Trigonal Pt3CoAl4 from first principles

This crystal was derived from Pt3NiAl4 (R3; itself made from PtAl by substitution) by replacing Ni by Co.

PBEsol: plane-wave DFT, gave the structure
PET-OMat-S: machine-learned potential, relaxed for itself

Computing times, on virtual CPUs of a shared Intel Xeon (Granite Rapids) server
Method | k-points | One run
PBEsol | 8×8×8 | 1.7 min on 1 CPU
r2SCAN | 8×8×8 | 3.4 min on 1 CPU
PET-OMat-S | n/a | under 1 s on 1 CPU
One run is the wall time to compute the 8-atom cell from scratch, at fixed geometry with those k-points, plus any analysis of its bands, orbitals and charges, which differs between methods.

The density of states is a broadened average over interpolated bands, and can be 20% or more from the value at the Fermi level itself. The properties listed below are for a state with no moment on Co.

The crystal is trigonal (R3). Its primitive cell in extended XYZ format, in Å:
8
Lattice="3.4042 1.9654 2.7591 -3.4042 1.9654 2.7591 0 -3.9308 2.7591" pbc="T T T"
Al 2.319 0.628 3.744
Al -0.616 -2.322 3.744
Al 0 0 5.36
Al -1.703 1.695 3.744
Co 0 0 2.917
Pt -2.384 -0.579 4.534
Pt 0.69 2.354 4.534
Pt 1.694 -1.775 4.534

Formation energy (eV/atom): PBEsol gives −0.873, PET-OMat-S gives −0.894
Volume per atom (Å³): PBEsol gives 13.84, PET-OMat-S gives 14.21
Bulk modulus (GPa): PET-OMat-S gives 175
Density of states at E_F (states/eV per atom): PBEsol gives 0.59

It has no band gap in PBEsol, and the states at the Fermi level are mainly Co d and Pt d.

At 0 K, PET-OMat-S finds no imaginary vibration in a supercell of 64 atoms.